Relaxed structures: MgSn2SSe2

In MgSn2SSe2, one S atom in 4 was replaced by N or Cl. All runs used one cell of 24 atoms, in which the atoms and the lattice relaxed.

N substituting for S in MgSn2SSe2 (P-3m1), 1 in 4, relaxed in r2SCAN (VASP):
24
Lattice="8.1429 0.055 0.061 -4.0238 6.9695 0 0.0753 0.0435 10.1067" pbc="T T T"
S -1.964 3.513 0.164
Sn 2.362 6.01 1.312
Sn 0.07 2.409 1.711
Sn -1.903 5.826 1.711
Sn 4.143 2.392 1.852
Se -0.045 4.62 3.376
Se 2.091 1.207 3.655
Se 6.091 1.261 3.679
Se 4.138 4.645 3.679
Mg -1.955 3.518 5.02
Mg 4.132 7.032 5.092
Mg 4.109 0.16 5.183
Mg 2.193 3.478 5.183
Se 0.058 2.384 6.504
Se -1.931 5.828 6.504
Se 2.057 5.834 6.557
Se 4.024 2.323 6.728
Sn 2.189 1.264 8.436
Sn 0.045 4.672 8.392
Sn 6.405 1.072 8.641
Sn 4.131 5.011 8.641
N 3.642 6.749 9.784
S 2.113 3.565 10.119
S 0.12 7.016 10.119

N substituting for S in MgSn2SSe2 (P-3m1), 1 in 4, relaxed in PBE (VASP):
24
Lattice="8.1846 0.0249 0.0422 -4.0707 7.0507 0 0.0523 0.0302 10.1212" pbc="T T T"
S -2.001 3.545 0.122
Sn 2.34 6.051 1.361
Sn 0.04 2.426 1.72
Sn -1.95 5.872 1.72
Sn 4.125 2.381 1.781
Se -0.054 4.669 3.414
Se 2.072 1.196 3.63
Se 6.126 1.232 3.643
Se 4.13 4.689 3.643
Mg -1.999 3.546 5.024
Mg 4.111 7.074 5.084
Mg 4.119 0.133 5.173
Mg 2.175 3.501 5.173
Se 0.038 2.389 6.511
Se -1.983 5.889 6.511
Se 2.049 5.884 6.544
Se 4.061 2.345 6.7
Sn 2.159 1.247 8.418
Sn 0.008 4.705 8.41
Sn 6.417 1.038 8.662
Sn 4.107 5.039 8.662
N 3.662 6.815 9.849
S 2.093 3.566 10.127
S 0.064 7.081 10.127

Cl substituting for S in MgSn2SSe2 (P-3m1), 1 in 4, relaxed in r2SCAN (VASP):
{"group": "P-3m1", "cell": {"a": 8.154, "c": 10.285}, "sites": [["Cl", "1a", 0, 0, 0], ["Mg", "1b", 0, 0, 0.5], ["Mg", "3f", 0, 0.5, 0.5], ["S", "3e", 0, 0.5, 0], ["Se", "2d", "1/3", "2/3", 0.3496], ["Se", "6i", 0.1678, 0.3356, 0.6436], ["Sn", "2d", "1/3", "2/3", 0.8346], ["Sn", "6i", 0.1721, 0.3441, 0.174]]}

Cl substituting for S in MgSn2SSe2 (P-3m1), 1 in 4, relaxed in PBE (VASP):
{"group": "P-3m1", "cell": {"a": 8.226, "c": 10.302}, "sites": [["Cl", "1a", 0, 0, 0], ["Mg", "1b", 0, 0, 0.5], ["Mg", "3f", 0, 0.5, 0.5], ["S", "3e", 0, 0.5, 0], ["Se", "2d", "1/3", "2/3", 0.3506], ["Se", "6i", 0.1676, 0.3351, 0.6442], ["Sn", "2d", "1/3", "2/3", 0.8342], ["Sn", "6i", 0.1725, 0.345, 0.1736]]}
